Magnetic moments of K3NiF6 (P-1)

The starting structure is Materials Project mp-1111140.

VASP relaxed the atoms and the lattice in PBE+U, with PBE PAW potentials (F, K_sv, Ni_pv), a 520 eV cutoff, Gaussian smearing of 0.05 eV, U = 6.2 eV on Ni d and 5×5×5 k-points along the computed cell's own vectors. r2SCAN was run once at that geometry, with no U, from the same starting spins. The spins are collinear and spin–orbit coupling is left out, so no moment has an orbital part. An atom's moment is the part within a sphere round it, so the atoms' moments needn't add up to the cell's. In a test, such moments on V to Ni lay typically 0.2 to 0.4 μB from measured ordered moments. In a test, a search of spin orders like the one below ended with antiparallel spins for three in four known antiferromagnets, and with parallel ones for seven in eight ferromagnets.

Computing times, on virtual CPUs of a shared server
Method | k-points | Work | Runs | Total CPU time
PBE+U (VASP) | 5×5×5 | 1 cell of 10 atoms, relaxed | 69 | 34 h
r2SCAN (VASP) | 5×5×5 | 1 cell of 10 atoms, fixed geometry | 1 | 76 min
A total includes any relaxation, mostly from another method's geometry, and further runs for band edges, spin states, other properties or references, whose cells and meshes can differ.

The PBE+U formation energy is against the pure elements, each relaxed by the same method but with no U on Ni. It includes the fitted corrections of Wang et al. (2021) that the Materials Project uses: −0.462 eV for each F and −2.541 eV for each Ni. In a test on known compounds, such values lay typically 0.05 eV per atom from measured enthalpies, and over 0.18 in one case of ten. It doesn't show whether the crystal is stable against other compounds.

The crystal is triclinic, P-1 (No. 2), with a = 6.056 Å, b = 6.177 Å, c = 6.190 Å, α = 61.9°, β = 61.5°, γ = 61.0°. These and the sites are of the conventional cell, and the computed one has 10 atoms.

Element | Site | Position | Spin moment in PBE+U (μB) | Spin moment in r2SCAN (μB)
F | 2i | 0.3808, 0.6806, 0.2026 | 0.10 | 0.12
F | 2i | 0.7452, 0.2124, 0.3655 | 0.10 | 0.13
F | 2i | 0.2281, 0.3408, 0.6781 | 0.10 | 0.10
K | 2i | 0.2442, 0.2575, 0.2687 | 0.00 | 0.00
K | 1a | 0, 0, 0 | 0.01 | 0.01
Ni | 1h | 1/2, 1/2, 1/2 | 2.33 | 2.22

Net spin moment of the 10-atom cell: PBE+U gives 3.00 μB, r2SCAN gives 3.00 μB
Formation energy: PBE+U gives −2.662 eV/atom
Volume: PBE+U gives 16.90 Å³ per atom

In PBE+U the state given has parallel spins, and a gap at the computed k-points. Its spins started with sizes of 3 μB on Ni. The crystal was first relaxed from a start with parallel spins, and two other patterns of signs were then tried at that geometry. The first state was taken further. The nearest other had antiparallel spins that cancel, and lay 2 meV per atom of Ni above it. So small a difference leaves the true order open. While the symmetry was kept, the lowest of these states had partly filled d levels and no gap. So it was relaxed again with no symmetry, which lets the d orbitals fill otherwise. That lowered it by 59 meV per atom, and gave the structure and values here. The orders weren't compared again. Any distortions of under 0.02 Å were then averaged out. The crystal started in the space group Fm-3m and ended in P-1. That change may belong to this one state at 0 K, and need not be seen in a sample.